Relaxed structures: Ga5AlAs6

One point defect at a time was put into Ga5AlAs6: Ga vacancy (site 1 of 5); As vacancy (site 4 of 6); Li interstitial. The perfect cell has 24 atoms. Its lattice was held, and the atoms relaxed.

Ga5AlAs6 (Pm), relaxed in r2SCAN (VASP):
{"group": "Pm", "cell": {"a": 6.943, "b": 4.012, "c": 9.818, "beta": 90.05}, "sites": [["Al", "1a", 0.3329, 0, 0.6664], ["As", "1a", 0.0001, 0, 0.2499], ["As", "1a", 0.3333, 0, 0.9165], ["As", "1a", 0.6662, 0, 0.5834], ["As", "1b", 0.167, 0.5, 0.5836], ["As", "1b", 0.5002, 0.5, 0.2502], ["As", "1b", 0.8333, 0.5, 0.9167], ["Ga", "1a", 0.0001, 0, 0], ["Ga", "1a", 0.667, 0, 0.3333], ["Ga", "1b", 0.1666, 0.5, 0.3333], ["Ga", "1b", 0.4998, 0.5, 0.0003], ["Ga", "1b", 0.8334, 0.5, 0.6664]]}

Ga5AlAs6 (Pm), relaxed in PBEsol (GPAW):
{"group": "Pm", "cell": {"a": 6.963, "b": 4.027, "c": 9.848, "beta": 90.07}, "sites": [["Al", "1a", 0.3328, 0, 0.6664], ["As", "1a", 0.0001, 0, 0.2499], ["As", "1a", 0.3334, 0, 0.9161], ["As", "1a", 0.6659, 0, 0.5836], ["As", "1b", 0.1674, 0.5, 0.5838], ["As", "1b", 0.5002, 0.5, 0.2502], ["As", "1b", 0.8333, 0.5, 0.9167], ["Ga", "1a", 0.0001, 0, 0], ["Ga", "1a", 0.6669, 0, 0.3333], ["Ga", "1b", 0.1665, 0.5, 0.3334], ["Ga", "1b", 0.4998, 0.5, 0.0002], ["Ga", "1b", 0.8334, 0.5, 0.6664]]}

A neutral Ga vacancy (site 1 of 5) in Ga5AlAs6 (Pm), 24-atom cell, relaxed in r2SCAN (VASP):
23
Lattice="-6.9427 4.0119 -0.0031 6.9427 4.0119 0.0031 -0.0044 -4.0119 -9.8178" pbc="T T T"
As 0.009 4.012 -7.537
As -0.007 0 -7.366
As -3.47 2.001 -7.358
As 3.472 2.011 -7.355
Ga -1.129 2.049 -6.593
Ga 5.814 1.963 -6.59
Ga 2.267 4.012 -6.564
Ga 2.309 0 -6.549
As 2.314 0 -4.082
As -1.143 2.017 -4.101
As 5.799 1.995 -4.098
As 2.306 4.012 -4.069
Al -2.29 0 -3.267
Al -2.309 4.012 -3.268
Ga 1.155 1.997 -3.216
Ga 1.155 6.027 -3.216
As 1.096 1.917 -0.759
As -2.314 4.012 -0.804
As 4.677 4.012 -0.788
As 1.096 6.107 -0.759
Ga 3.452 2.016 -0.001
Ga 0.022 4.012 -0.008
Ga 3.452 6.008 -0.001

A neutral Ga vacancy (site 1 of 5) in Ga5AlAs6 (Pm), 24-atom cell, relaxed in PBEsol (GPAW):
23
Lattice="-6.9628 4.027 -0.0044 6.9628 4.027 0.0044 -0.0063 -4.027 -9.8481" pbc="T T T"
As 0.016 4.027 -7.682
As -0.011 0 -7.398
As -3.48 2.004 -7.388
As 3.483 2.023 -7.383
Ga 2.317 0 -6.569
Ga 5.844 1.95 -6.623
Ga -1.118 2.077 -6.627
Ga 2.256 4.027 -6.574
As 2.316 0 -4.088
As -1.149 2.026 -4.122
As 5.814 2.001 -4.118
As 2.304 4.027 -4.058
Al -2.293 0 -3.266
Al -2.317 4.027 -3.272
Ga 1.151 1.998 -3.194
Ga 1.151 6.056 -3.194
As -2.32 4.027 -0.801
As 4.772 4.027 -0.764
As 1.056 1.849 -0.717
As 1.056 6.205 -0.717
Ga 3.453 2.041 -0.018
Ga 0.043 4.027 -0.028
Ga 3.453 6.013 -0.018

A neutral As vacancy (site 4 of 6) in Ga5AlAs6 (Pm), 24-atom cell, relaxed in r2SCAN (VASP):
23
Lattice="-6.9427 4.0119 -0.0031 6.9427 4.0119 0.0031 -0.0044 -4.0119 -9.8178" pbc="T T T"
Ga -0.151 4.012 -9.362
As -0.007 0 -7.417
As -3.467 2.035 -7.407
As 3.475 1.977 -7.404
Ga -1.081 -2.107 -6.71
Ga -1.081 2.107 -6.71
Ga 2.279 0 -6.547
Ga -4.367 0 -6.428
As -1.143 2.032 -4.188
As 5.799 1.98 -4.185
As 2.318 0 -4.091
As 2.307 4.012 -3.989
Al -2.25 0 -3.307
Al -2.298 4.012 -3.299
Ga 1.118 1.961 -3.23
Ga -5.825 2.051 -3.233
As -2.32 4.012 -0.843
As 4.62 4.012 -0.796
As 1.067 1.915 -0.746
As 1.067 6.109 -0.746
Ga 3.412 2.001 -0.062
Ga 3.412 6.023 -0.062
Ga 0.021 4.012 -0.048

A neutral As vacancy (site 4 of 6) in Ga5AlAs6 (Pm), 24-atom cell, relaxed in PBEsol (GPAW):
23
Lattice="-6.9628 4.027 -0.0044 6.9628 4.027 0.0044 -0.0063 -4.027 -9.8481" pbc="T T T"
Ga -0.188 4.027 -9.327
As -0.019 0 -7.439
As -3.473 2.048 -7.437
As 3.49 1.979 -7.432
Ga -1.065 -2.152 -6.762
Ga -1.065 2.152 -6.762
Ga 2.277 0 -6.568
Ga -4.353 0 -6.424
As -1.144 2.045 -4.224
As 5.818 1.982 -4.22
As 2.332 0 -4.101
As 2.317 4.027 -3.97
Al -2.241 0 -3.331
Al -2.296 4.027 -3.309
Ga 1.115 1.958 -3.232
Ga -5.848 2.069 -3.237
As -2.322 4.027 -0.848
As 4.629 4.027 -0.801
As 1.046 1.896 -0.735
As 1.046 6.158 -0.735
Ga 3.408 2.004 -0.073
Ga 3.408 6.05 -0.073
Ga 0.032 4.027 -0.049

A neutral Li interstitial in Ga5AlAs6 (Pm), 24-atom cell, relaxed in r2SCAN (VASP):
25
Lattice="-6.9427 4.0119 -0.0031 6.9427 4.0119 0.0031 -0.0044 -4.0119 -9.8178" pbc="T T T"
Ga 3.468 -2.003 -9.815
Ga 3.468 2.003 -9.815
As -0.001 0 -7.412
As -3.484 1.99 -7.371
As 3.458 2.022 -7.368
As 0.001 4.012 -7.372
Ga 2.347 0 -6.594
Ga -1.18 2.03 -6.593
Ga 5.763 1.982 -6.59
Ga 2.299 4.012 -6.547
Li 0.035 0 -4.913
As 2.358 0 -4.082
As -1.181 2.014 -4.077
As 5.762 1.998 -4.074
As 2.308 4.012 -4.094
Ga 1.179 2.032 -3.231
Al -2.31 4.012 -3.227
Al 4.572 4.012 -3.221
Ga 1.179 5.992 -3.231
As 1.164 1.995 -0.799
As -2.322 4.012 -0.804
As 4.623 4.012 -0.794
As 1.164 6.029 -0.799
Ga 0.004 4.012 -0.061
Ga 6.933 4.012 0.002

A neutral Li interstitial in Ga5AlAs6 (Pm), 24-atom cell, relaxed in PBEsol (GPAW):
25
Lattice="-6.9628 4.027 -0.0044 6.9628 4.027 0.0044 -0.0063 -4.027 -9.8481" pbc="T T T"
Ga 3.476 -2.007 -9.843
Ga 6.946 0 -9.843
Ga 3.476 2.007 -9.843
As -0.001 0 -7.444
As -3.493 1.997 -7.394
As 3.469 2.03 -7.39
As 0.002 4.027 -7.392
Ga 2.353 0 -6.611
Ga -1.182 2.036 -6.609
Ga 5.781 1.991 -6.604
Ga 2.309 4.027 -6.566
Li 0.019 0 -4.94
As 2.362 0 -4.094
As -1.187 2.027 -4.089
As 5.776 2 -4.085
As 2.315 4.027 -4.106
Ga 1.179 2.039 -3.238
Al -2.316 4.027 -3.232
Al 4.592 4.027 -3.235
Ga 1.179 6.015 -3.238
As 1.168 2 -0.798
As -2.334 4.027 -0.805
As 4.637 4.027 -0.803
As 1.168 6.054 -0.798
Ga 0.004 4.027 -0.07
